Relaxed structures: GaAl4P2As3

Films of GaAl4P2As3 with (11-20) faces were cut to different thicknesses. Each has the bulk's composition, and bare surfaces. Indices refer to the conventional cell of the ordered crystal (R3m). The in-plane lattice was held at the bulk's, and all atoms relaxed.

GaAl4P2As3 (R3m), relaxed in HSE06 (our DFT code):
{"group": "R3m", "cell": {"a": 3.958, "c": 48.494}, "sites": [["Al", "3a", 0, 0, 0.1993], ["Al", "3a", 0, 0, 0.4], ["Al", "3a", 0, 0, 0.6007], ["Al", "3a", 0, 0, 0.7977], ["As", "3a", 0, 0, 0.2499], ["As", "3a", 0, 0, 0.6514], ["As", "3a", 0, 0, 0.8484], ["Ga", "3a", 0, 0, 0.0023], ["P", "3a", 0, 0, 0.0513], ["P", "3a", 0, 0, 0.449]]}

GaAl4P2As3 (R3m), relaxed in r2SCAN+SOC (our DFT code):
{"group": "R3m", "cell": {"a": 3.956, "c": 48.456}, "sites": [["Al", "3a", 0, 0, 0.1993], ["Al", "3a", 0, 0, 0.3999], ["Al", "3a", 0, 0, 0.6007], ["Al", "3a", 0, 0, 0.7978], ["As", "3a", 0, 0, 0.25], ["As", "3a", 0, 0, 0.6514], ["As", "3a", 0, 0, 0.8485], ["Ga", "3a", 0, 0, 0.0023], ["P", "3a", 0, 0, 0.0511], ["P", "3a", 0, 0, 0.449]]}

GaAl4P2As3 (R3m), relaxed in LDA (CP2K):
{"group": "R3m", "cell": {"a": 3.922, "c": 48.046}, "sites": [["Al", "3a", 0, 0, 0.1993], ["Al", "3a", 0, 0, 0.3999], ["Al", "3a", 0, 0, 0.6008], ["Al", "3a", 0, 0, 0.7977], ["As", "3a", 0, 0, 0.25], ["As", "3a", 0, 0, 0.6514], ["As", "3a", 0, 0, 0.8485], ["Ga", "3a", 0, 0, 0.0023], ["P", "3a", 0, 0, 0.0512], ["P", "3a", 0, 0, 0.4489]]}

The (11-20) surface of GaAl4P2As3 (R3m), 4.0 Å film, relaxed in HSE06 (our DFT code):
20
Lattice="16.3282 0.0026 0 -0.9604 6.7876 0 0 0 14.9762" pbc="T T F"
As 15.222 1.262 6.223
As 8.485 2.473 6.227
As 11.365 5.284 6.219
P 1.78 3.921 6.406
P 4.64 6.547 6.417
Al 13.114 0.568 7.225
Al 6.381 1.793 7.226
Ga -0.309 3.319 7.235
Al 9.273 4.549 7.216
Al 2.566 5.931 7.263
Al 3.046 2.537 7.713
Al 5.901 5.187 7.75
Ga -0.789 6.713 7.741
Al 9.754 1.155 7.76
Al 12.634 3.961 7.751
P 2.26 0.527 8.57
P 5.12 3.153 8.559
As 8.005 5.867 8.749
As 11.845 1.891 8.757
As 14.741 4.656 8.754

The (11-20) surface of GaAl4P2As3 (R3m), 4.0 Å film, relaxed in PBEsol (VASP):
20
Lattice="16.305 0.0017 0 -0.9595 6.7806 0 0 0 14.9762" pbc="T T F"
As 15.198 1.275 6.222
As 8.465 2.478 6.203
As 11.335 5.298 6.199
P 1.773 3.909 6.39
P 4.631 6.535 6.395
Al 6.378 1.777 7.244
Al 9.264 4.536 7.241
Al 13.099 0.568 7.255
Ga -0.301 3.32 7.251
Al 2.569 5.91 7.276
Al 9.744 1.146 7.735
Al 3.048 2.519 7.7
Al 12.619 3.958 7.721
Al 5.899 5.168 7.732
Ga -0.781 6.71 7.725
P 2.253 0.518 8.586
P 5.111 3.145 8.581
As 11.814 1.908 8.777
As 14.718 4.665 8.754
As 7.986 5.868 8.773

The (11-20) surface of GaAl4P2As3 (R3m), 4.0 Å film, relaxed in r2SCAN (our DFT code):
20
Lattice="16.3139 0.002 0 -0.9598 6.7834 0 0 0 14.9762" pbc="T T F"
As 15.214 1.258 6.233
As 8.478 2.473 6.235
As 11.359 5.278 6.226
P 1.773 3.917 6.407
P 4.633 6.545 6.42
Al 13.105 0.565 7.223
Al 6.373 1.795 7.223
Ga -0.308 3.314 7.233
Al 9.265 4.55 7.21
Al 2.559 5.927 7.261
Al 3.039 2.535 7.716
Ga -0.787 6.706 7.743
Al 9.745 1.158 7.766
Al 12.626 3.956 7.754
Al 5.893 5.187 7.753
P 2.253 0.525 8.569
P 5.112 3.153 8.556
As 14.735 4.65 8.743
As 7.998 5.865 8.741
As 11.839 1.887 8.75

The (11-20) surface of GaAl4P2As3 (R3m), 4.0 Å film, relaxed in r2SCAN+SOC (our DFT code):
20
Lattice="16.3111 0.0016 0 -0.9598 6.7834 0 0 0 14.9762" pbc="T T F"
As 15.212 1.258 6.233
As 8.477 2.473 6.235
As 11.357 5.279 6.226
P 1.773 3.917 6.407
P 4.632 6.544 6.42
Al 13.103 0.565 7.223
Al 6.372 1.795 7.223
Ga -0.308 3.314 7.233
Al 9.263 4.549 7.21
Al 2.558 5.927 7.261
Al 3.038 2.535 7.716
Ga -0.787 6.706 7.743
Al 9.743 1.157 7.766
Al 12.623 3.956 7.753
Al 5.892 5.187 7.753
P 2.253 0.525 8.569
P 5.112 3.153 8.556
As 14.732 4.649 8.743
As 7.997 5.864 8.741
As 11.837 1.887 8.75

The (11-20) surface of GaAl4P2As3 (R3m), 4.0 Å film, relaxed in LDA (CP2K):
20
Lattice="16.1749 0.0016 0 -0.9518 6.7267 0 0 0 14.9762" pbc="T T F"
As 15.071 1.26 6.227
As 8.405 2.458 6.221
As 11.249 5.251 6.218
P 1.757 3.88 6.403
P 4.596 6.484 6.414
Al 6.331 1.769 7.238
Al 9.192 4.502 7.238
Al 12.994 0.562 7.252
Ga -0.306 3.29 7.251
Al 2.544 5.867 7.276
Al 9.668 1.139 7.738
Al 3.02 2.503 7.7
Al 12.519 3.925 7.724
Al 5.855 5.133 7.738
Ga -0.782 6.653 7.725
P 2.233 0.516 8.573
P 5.072 3.12 8.562
As 14.595 4.624 8.749
As 11.725 1.888 8.758
As 7.929 5.821 8.755

The (11-20) surface of GaAl4P2As3 (R3m), 5.9 Å film, relaxed in HSE06 (our DFT code):
30
Lattice="16.3282 0.0026 0 -0.9604 6.7876 0 0 0 16.9523" pbc="T T F"
As 15.445 1.019 6.227
As 8.597 2.329 6.243
As 11.539 5.074 6.235
P 1.967 3.77 6.388
P 4.737 6.454 6.391
Al 13.139 0.54 6.836
Ga -0.256 3.271 6.846
Al 9.245 4.583 6.839
Al 6.315 1.852 6.902
Al 2.538 5.962 6.924
Ga 16.24 0.209 8.476
P 2.298 0.503 8.476
Al 9.401 1.532 8.476
As 11.873 1.846 8.476
Al 2.756 2.876 8.476
P 5.135 3.176 8.476
Al 12.315 4.281 8.476
As 14.779 4.576 8.476
Al 5.526 5.562 8.476
As 7.986 5.89 8.476
Al 2.538 5.962 10.028
Al 13.139 0.54 10.116
Al 6.315 1.852 10.05
Ga -0.256 3.271 10.106
Al 9.245 4.583 10.114
P 1.967 3.77 10.564
P 4.737 6.454 10.561
As 15.445 1.019 10.726
As 8.597 2.329 10.709
As 11.539 5.074 10.718

The (11-20) surface of GaAl4P2As3 (R3m), 5.9 Å film, relaxed in PBEsol (VASP):
30
Lattice="16.305 0.0017 0 -0.9595 6.7806 0 0 0 16.9523" pbc="T T F"
As 15.44 1.012 6.223
As 8.592 2.315 6.226
As 11.532 5.059 6.217
P 1.964 3.758 6.374
P 4.735 6.438 6.375
Al 13.129 0.535 6.851
Al 6.308 1.843 6.916
Ga -0.25 3.265 6.862
Al 9.235 4.573 6.851
Al 2.534 5.95 6.94
Ga 16.211 0.222 8.476
P 2.284 0.513 8.476
Al 9.371 1.548 8.476
As 11.848 1.855 8.476
Al 2.736 2.887 8.476
P 5.116 3.18 8.476
Al 12.283 4.297 8.476
As 14.754 4.581 8.476
Al 5.497 5.568 8.476
As 7.961 5.892 8.476
Al 6.308 1.843 10.036
Al 2.534 5.95 10.012
Al 13.129 0.535 10.101
Ga -0.25 3.265 10.09
Al 9.235 4.573 10.101
P 1.964 3.758 10.578
P 4.735 6.438 10.578
As 15.44 1.012 10.729
As 8.592 2.315 10.727
As 11.532 5.059 10.735

The (11-20) surface of GaAl4P2As3 (R3m), 5.9 Å film, relaxed in r2SCAN (our DFT code):
30
Lattice="16.3139 0.002 0 -0.9598 6.7834 0 0 0 16.9523" pbc="T T F"
As 15.431 1.022 6.233
As 8.587 2.332 6.247
As 11.528 5.073 6.238
P 1.959 3.763 6.388
P 4.733 6.45 6.391
Al 13.126 0.542 6.83
Ga -0.257 3.268 6.849
Al 9.238 4.581 6.833
Al 6.308 1.852 6.895
Al 2.534 5.955 6.918
Ga 16.227 0.207 8.476
P 2.295 0.496 8.476
Al 9.396 1.529 8.476
As 11.866 1.843 8.476
Al 2.751 2.869 8.476
P 5.13 3.172 8.476
Al 12.308 4.276 8.476
As 14.769 4.573 8.476
Al 5.526 5.558 8.476
As 7.984 5.884 8.476
Al 2.534 5.955 10.034
Al 13.126 0.542 10.122
Al 6.308 1.852 10.057
Ga -0.257 3.268 10.104
Al 9.238 4.581 10.119
P 1.959 3.763 10.565
P 4.733 6.45 10.561
As 15.431 1.022 10.719
As 8.587 2.332 10.705
As 11.528 5.073 10.714

The (11-20) surface of GaAl4P2As3 (R3m), 5.9 Å film, relaxed in r2SCAN+SOC (our DFT code):
30
Lattice="16.3111 0.0016 0 -0.9598 6.7834 0 0 0 16.9523" pbc="T T F"
As 15.429 1.021 6.233
As 8.588 2.33 6.246
As 11.526 5.074 6.237
P 1.959 3.764 6.388
P 4.732 6.45 6.391
Al 13.124 0.542 6.83
Ga -0.257 3.268 6.849
Al 9.235 4.582 6.831
Al 6.308 1.852 6.895
Al 2.532 5.956 6.918
Ga 16.223 0.206 8.476
P 2.293 0.497 8.476
Al 9.395 1.528 8.476
As 11.865 1.843 8.476
Al 2.75 2.869 8.476
P 5.129 3.172 8.476
Al 12.306 4.277 8.476
As 14.767 4.572 8.476
Al 5.524 5.557 8.476
As 7.982 5.883 8.476
Al 2.532 5.956 10.034
Al 13.124 0.542 10.123
Al 6.308 1.852 10.058
Ga -0.257 3.268 10.104
Al 9.235 4.582 10.122
P 1.959 3.764 10.565
P 4.732 6.45 10.561
As 15.429 1.021 10.719
As 8.588 2.33 10.706
As 11.526 5.074 10.715

The (11-20) surface of GaAl4P2As3 (R3m), 5.9 Å film, relaxed in LDA (CP2K):
30
Lattice="16.1749 0.0016 0 -0.9518 6.7267 0 0 0 16.9523" pbc="T T F"
As 15.311 0.998 6.239
As 11.44 5.017 6.243
As 8.529 2.296 6.251
P 1.952 3.726 6.395
P 4.699 6.39 6.398
Al 13.015 0.536 6.849
Al 6.26 1.838 6.918
Ga -0.255 3.239 6.868
Al 9.158 4.541 6.852
Al 2.512 5.906 6.945
Ga 16.079 0.218 8.476
P 2.267 0.507 8.476
Al 9.303 1.53 8.476
As 11.757 1.837 8.476
Al 2.718 2.86 8.476
P 5.079 3.155 8.476
Al 12.185 4.257 8.476
As 14.631 4.542 8.476
Al 5.463 5.522 8.476
As 7.905 5.842 8.476
Al 6.26 1.838 10.034
Al 2.512 5.906 10.007
Al 13.015 0.536 10.103
Ga -0.255 3.239 10.084
Al 9.158 4.541 10.101
P 1.952 3.726 10.558
P 4.699 6.39 10.555
As 15.311 0.998 10.714
As 8.529 2.296 10.701
As 11.44 5.017 10.71

The (11-20) surface of GaAl4P2As3 (R3m), 7.9 Å film, relaxed in HSE06 (our DFT code):
40
Lattice="16.3282 0.0026 0 -0.9604 6.7876 0 0 0 18.9285" pbc="T T F"
As 15.46 1.02 6.187
As 8.58 2.332 6.2
As 11.536 5.075 6.186
P 1.97 3.77 6.398
P 4.744 6.45 6.411
Al 13.197 0.487 6.922
Ga -0.225 3.227 6.942
Al 9.29 4.528 6.932
Al 6.359 1.81 7.029
Al 2.583 5.919 7.056
Ga -0.02 0.14 8.341
Al 9.477 1.457 8.314
Al 12.383 4.205 8.322
Al 2.794 2.819 8.392
Al 5.594 5.497 8.388
P 2.338 0.464 8.543
As 11.918 1.796 8.508
P 5.159 3.135 8.539
As 14.82 4.535 8.519
As 8.037 5.84 8.53
As 15.301 1.141 10.409
As 8.517 2.446 10.399
P 1.858 3.858 10.386
As 11.438 5.19 10.42
P 4.679 6.529 10.39
Al 6.074 2.103 10.541
Al 2.314 6.213 10.536
Al 12.863 0.811 10.606
Ga -0.5 3.534 10.587
Al 8.996 4.851 10.615
Al 3.064 2.526 11.872
Al 5.879 5.204 11.9
Al 9.77 1.134 11.997
Al 12.717 3.881 12.006
Ga -0.705 6.621 11.986
P 2.45 0.376 12.531
P 5.225 3.056 12.518
As 12.016 1.681 12.743
As 14.98 4.414 12.741
As 8.1 5.726 12.729

The (11-20) surface of GaAl4P2As3 (R3m), 7.9 Å film, relaxed in PBEsol (VASP):
40
Lattice="16.305 0.0017 0 -0.9595 6.7806 0 0 0 18.9285" pbc="T T F"
As 15.456 1.015 6.189
As 8.57 2.323 6.178
As 11.526 5.065 6.164
P 1.965 3.762 6.384
P 4.74 6.436 6.396
Al 13.194 0.476 6.949
Ga -0.216 3.22 6.965
Al 9.286 4.512 6.955
Al 6.358 1.797 7.055
Al 2.584 5.905 7.084
Ga -0.022 0.146 8.348
Al 9.455 1.463 8.305
Al 12.358 4.211 8.314
Al 2.778 2.823 8.391
Al 5.574 5.496 8.387
As 11.896 1.801 8.516
P 5.142 3.137 8.545
As 14.797 4.537 8.523
As 8.017 5.838 8.539
P 2.325 0.471 8.552
As 15.277 1.146 10.405
As 8.497 2.448 10.39
P 1.845 3.862 10.377
As 11.416 5.191 10.413
P 4.663 6.527 10.383
Al 6.053 2.106 10.542
Al 2.298 6.213 10.537
Al 12.837 0.82 10.614
Ga -0.502 3.537 10.58
Al 8.975 4.853 10.623
Al 3.063 2.515 11.844
Al 5.878 5.188 11.873
Al 9.766 1.121 11.974
Al 12.714 3.866 11.979
Ga -0.695 6.61 11.963
P 2.445 0.371 12.544
P 5.22 3.046 12.532
As 14.976 4.405 12.74
As 12.006 1.674 12.764
As 8.09 5.713 12.75

The (11-20) surface of GaAl4P2As3 (R3m), 7.9 Å film, relaxed in r2SCAN (our DFT code):
40
Lattice="16.3139 0.002 0 -0.9598 6.7834 0 0 0 18.9285" pbc="T T F"
As 15.451 1.019 6.201
As 8.575 2.331 6.207
As 11.528 5.073 6.192
P 1.961 3.764 6.399
P 4.738 6.446 6.411
Al 13.185 0.49 6.912
Ga -0.225 3.225 6.943
Al 9.279 4.53 6.917
Al 6.351 1.813 7.013
Al 2.574 5.917 7.043
Al 9.47 1.455 8.319
Al 12.374 4.201 8.326
Ga -0.02 0.138 8.351
Al 2.789 2.814 8.393
Al 5.591 5.493 8.388
P 2.334 0.46 8.538
As 11.911 1.793 8.502
P 5.156 3.131 8.533
As 14.81 4.532 8.514
As 8.032 5.835 8.522
As 15.289 1.14 10.415
As 8.512 2.443 10.407
P 1.854 3.852 10.39
As 11.431 5.185 10.426
P 4.676 6.523 10.395
Al 6.07 2.102 10.54
Al 2.31 6.206 10.535
Al 12.854 0.809 10.603
Ga -0.5 3.53 10.578
Al 8.99 4.847 10.609
Al 3.054 2.525 11.886
Al 5.871 5.205 11.915
Al 9.759 1.139 12.011
Al 12.705 3.882 12.016
Ga -0.705 6.616 11.986
P 2.441 0.373 12.53
P 5.218 3.054 12.517
As 12.008 1.681 12.737
As 14.972 4.411 12.727
As 8.095 5.723 12.722

The (11-20) surface of GaAl4P2As3 (R3m), 7.9 Å film, relaxed in r2SCAN+SOC (our DFT code):
40
Lattice="16.3111 0.0016 0 -0.9598 6.7834 0 0 0 18.9285" pbc="T T F"
As 15.449 1.019 6.201
As 8.573 2.331 6.206
As 11.526 5.073 6.192
P 1.961 3.764 6.399
P 4.737 6.446 6.411
Al 13.182 0.49 6.912
Ga -0.225 3.225 6.943
Al 9.278 4.53 6.917
Al 6.35 1.813 7.013
Al 2.573 5.917 7.043
Al 9.468 1.455 8.319
Al 12.371 4.201 8.326
Ga -0.02 0.138 8.351
Al 2.789 2.814 8.393
Al 5.589 5.493 8.388
P 2.333 0.46 8.538
As 11.909 1.793 8.502
P 5.155 3.131 8.533
As 14.807 4.531 8.514
As 8.031 5.835 8.522
As 15.287 1.14 10.415
As 8.511 2.443 10.406
P 1.854 3.851 10.39
As 11.429 5.185 10.426
P 4.675 6.523 10.395
Al 6.069 2.101 10.54
Al 2.309 6.206 10.535
Al 12.851 0.809 10.603
Ga -0.5 3.53 10.578
Al 8.989 4.846 10.61
Al 3.053 2.525 11.886
Al 5.87 5.204 11.915
Al 9.758 1.139 12.011
Al 12.703 3.882 12.016
Ga -0.705 6.616 11.986
P 2.441 0.373 12.53
P 5.217 3.054 12.517
As 12.006 1.681 12.737
As 14.969 4.411 12.727
As 8.094 5.723 12.722

The (11-20) surface of GaAl4P2As3 (R3m), 7.9 Å film, relaxed in LDA (CP2K):
40
Lattice="16.1749 0.0016 0 -0.9518 6.7267 0 0 0 18.9285" pbc="T T F"
As 15.33 0.999 6.212
As 8.511 2.301 6.213
As 11.436 5.02 6.201
P 1.954 3.727 6.412
P 4.706 6.387 6.426
Al 13.079 0.48 6.946
Al 6.304 1.797 7.048
Ga -0.223 3.194 6.97
Al 9.203 4.485 6.952
Al 2.557 5.865 7.079
Al 9.383 1.447 8.319
Al 12.258 4.173 8.328
Ga 16.151 0.147 8.36
Al 2.758 2.799 8.404
Al 5.535 5.453 8.399
As 11.805 1.783 8.518
P 5.105 3.111 8.547
As 14.675 4.499 8.526
As 7.959 5.789 8.542
P 2.31 0.465 8.553
As 15.151 1.136 10.403
As 8.435 2.426 10.387
P 1.834 3.828 10.376
As 11.329 5.146 10.41
P 4.629 6.474 10.382
Al 6.011 2.089 10.53
Al 2.282 6.162 10.525
Al 12.734 0.81 10.6
Ga 15.675 3.51 10.568
Al 8.907 4.811 10.609
Al 3.032 2.501 11.85
Al 5.828 5.161 11.88
Al 9.679 1.122 11.976
Al 12.603 3.843 11.983
Ga -0.699 6.557 11.958
P 2.429 0.364 12.516
P 5.182 3.023 12.502
As 11.912 1.657 12.728
As 14.854 4.362 12.717
As 8.035 5.665 12.715
